Relaxed structures: Sn

In pure Sn, every Sn atom was replaced by Si, Ge or Pb. Each began in the structure of Sn, and the atoms and the lattice relaxed within its symmetry.

Pb (Fd-3m), unstable to distortion according to a learned potential, relaxed in r2SCAN (GPAW):
{"group": "Fd-3m", "origin": 2, "cell": {"a": 6.927}, "sites": [["Pb", "8a", 0.125, 0.125, 0.125]]}
